Relaxed structures: Ba2UNiO6

In Ba2UNiO6, one O atom in 18 was replaced by N or Cl. All runs used one cell of 30 atoms, in which the atoms and the lattice relaxed.

N substituting for O in Ba2UNiO6 (Fm-3m), 1 in 18, spin-polarized, relaxed in PBEsol:
30
Lattice="-4.1313 -4.1313 0 -4.1313 4.1313 0 0 4.1313 -12.2352" pbc="T T T"
U -4.131 0 -12.213
O -4.131 2.075 -12.216
O -6.188 4.131 -12.216
O -2.075 4.131 -12.216
O -4.131 6.188 -12.216
Ba -6.197 2.066 -10.195
Ba -2.066 2.066 -10.195
O -4.131 4.131 -10.203
O -4.131 0 -10.11
O -4.131 2.041 -8.158
O -6.222 4.131 -8.158
U -4.131 4.131 -8.152
O -2.041 4.131 -8.158
O -4.131 6.222 -8.158
Ni -4.131 0 -8.098
N -4.131 0 -6.205
Ba -6.197 2.066 -6.093
Ba -2.066 2.066 -6.093
O -4.131 4.131 -6.119
U -4.131 0 -4.154
O -4.131 -2.096 -4.078
O -6.227 0 -4.078
O -2.035 0 -4.078
O -4.131 2.096 -4.078
Ni -4.131 4.131 -4.079
O -4.131 0 -2.063
Ba -6.197 2.066 -2.081
Ba -2.066 2.066 -2.081
O -4.131 4.131 -2.038
Ni -4.131 0 -0.017

N substituting for O in Ba2UNiO6 (Fm-3m), 1 in 18, spin-polarized, relaxed in PBEsol+U:
30
Lattice="-4.1072 -4.1072 0 -4.1072 4.1072 0 0 4.1072 -12.3556" pbc="T T T"
U -4.107 0 -12.326
O -4.107 2.073 -12.329
O -6.142 4.107 -12.329
O -2.073 4.107 -12.329
O -4.107 6.142 -12.329
Ba -6.161 2.054 -10.296
Ba -2.054 2.054 -10.296
O -4.107 4.107 -10.298
O -4.107 0 -10.211
Ni -4.107 0 -8.179
O -4.107 2.017 -8.242
O -6.197 4.107 -8.242
U -4.107 4.107 -8.239
O -2.017 4.107 -8.242
O -4.107 6.197 -8.242
N -4.107 0 -6.294
Ba -6.161 2.054 -6.162
Ba -2.054 2.054 -6.162
O -4.107 4.107 -6.201
U -4.107 0 -4.205
O -4.107 -2.177 -4.107
O -6.284 0 -4.107
O -1.93 0 -4.107
O -4.107 2.177 -4.107
Ni -4.107 4.107 -4.117
O -4.107 0 -2.091
Ba -6.161 2.054 -2.099
Ba -2.054 2.054 -2.099
O -4.107 4.107 -2.036
Ni -4.107 0 -0.024

Cl substituting for O in Ba2UNiO6 (Fm-3m), 1 in 18, spin-polarized, relaxed in PBEsol:
30
Lattice="-4.1386 -4.1386 0 -4.1386 4.1386 0 0 4.1386 -12.8031" pbc="T T T"
Ni -4.139 4.139 -12.741
O -4.139 0 -10.756
Ba -6.208 2.069 -10.679
Ba -2.069 2.069 -10.679
O -4.139 4.139 -10.683
Ni -4.139 0 -8.845
O -4.139 2.064 -8.663
O -6.213 4.139 -8.663
O -2.064 4.139 -8.663
O -4.139 6.213 -8.663
U -4.139 4.139 -8.584
Cl -4.139 0 -6.635
O -4.139 4.139 -6.421
Ba -6.208 2.069 -6.248
Ba -2.069 2.069 -6.248
O -4.139 -2.069 -4.228
O -6.208 0 -4.228
O -2.069 0 -4.228
O -4.139 2.069 -4.228
Ni -4.139 4.139 -4.225
U -4.139 0 -4.004
O -4.139 4.139 -2.137
Ba -6.208 2.069 -2.006
Ba -2.069 2.069 -2.006
O -4.139 0 -1.945
O -4.139 -2.06 -0.002
O -6.199 0 -0.002
O -2.078 0 -0.002
O -4.139 2.06 -0.002
U -4.139 4.139 -0.026

Cl substituting for O in Ba2UNiO6 (Fm-3m), 1 in 18, spin-polarized, relaxed in PBEsol+U:
30
Lattice="-4.1472 -4.1472 0 -4.1472 4.1472 0 0 4.1472 -12.8374" pbc="T T T"
Ni -4.147 4.147 -12.783
Ba -6.221 2.074 -10.773
Ba -2.074 2.074 -10.773
O -4.147 0 -10.736
O -4.147 4.147 -10.679
Ni -4.147 0 -8.847
O -4.147 2.071 -8.627
O -6.223 4.147 -8.627
U -4.147 4.147 -8.597
O -2.071 4.147 -8.627
O -4.147 6.223 -8.627
Cl -4.147 0 -6.642
Ba -6.221 2.074 -6.359
Ba -2.074 2.074 -6.359
O -4.147 4.147 -6.424
O -4.147 -2.041 -4.265
O -6.188 0 -4.265
O -2.107 0 -4.265
O -4.147 2.041 -4.265
Ni -4.147 4.147 -4.229
U -4.147 0 -4.033
O -4.147 4.147 -2.213
O -4.147 0 -1.998
Ba -6.221 2.074 -1.919
Ba -2.074 2.074 -1.919
O -4.147 -2.025 -0.003
O -6.172 0 -0.003
O -2.122 0 -0.003
O -4.147 2.025 -0.003
U -4.147 4.147 -0.027
